Computed properties of Rh4CoNiZn6 (I4/mmm)

Rh4CoNiZn6 was modelled from Rh2PdZn3 (P4/mmm) by replacing 50% of the Pd by Ni in an ordered pattern, then replacing Pd by Co.

Method
Structure relaxed by r2SCAN in the program VASP. Relaxed separately: PBEsol (VASP) and the machine-learned potential MACE-MPA-0.

Computing times, on virtual CPUs of a shared Intel Xeon server
Method | k-points | One run
r2SCAN (VASP) | 8×8×8 | 6.7 min on 16 CPUs
PBEsol (VASP) | 8×8×8 | 3.6 min on 12 CPUs
MACE-MPA-0 | n/a | under 1 s on 1 CPU
One run is the wall time to compute the 12-atom cell from scratch, at fixed geometry with those k-points, plus any analysis of its bands, orbitals and charges, which differs between methods.

r2SCAN tends to overstate a metal's moments. The density of states is a broadened average over interpolated bands, and can be 20% or more from the value at the Fermi level itself. The spins were started parallel, and another order may lie lower.

Structure
The crystal is tetragonal (I4/mmm). Its primitive cell in extended XYZ format, in Å:
12
Lattice="-2.9758 2.9758 0 -2.9758 -2.9758 0 2.9758 0 8.7483" pbc="T T T"
Zn -1.488 -1.488 4.374
Zn -1.488 1.488 4.374
Zn -1.488 -1.488 1.38
Zn -1.488 1.488 1.38
Zn -1.488 -1.488 7.368
Zn -1.488 1.488 7.368
Rh 0 0 2.832
Rh -2.976 0 2.854
Rh 0 0 5.894
Rh -2.976 0 5.916
Ni 0 0 0
Co -2.976 0 0

Properties
Property | Method and value
Formation energy (eV/atom) | r2SCAN gives −0.326, PBEsol gives −0.284, MACE-MPA-0 gives −0.298
Spin moment per atom (μB) | r2SCAN gives 0.13, PBEsol gives 0.06
Volume per atom (Å³) | r2SCAN gives 12.91, PBEsol gives 12.61, MACE-MPA-0 gives 13.33
Bulk modulus (GPa) | MACE-MPA-0 gives 152
Density of states within 0.4 eV of E_F (states/eV per atom) | r2SCAN gives 0.55, PBEsol gives 0.89

It has no band gap in r2SCAN.

Stability
At 0 K, MACE-MPA-0 finds no imaginary vibration in a supercell of 48 atoms.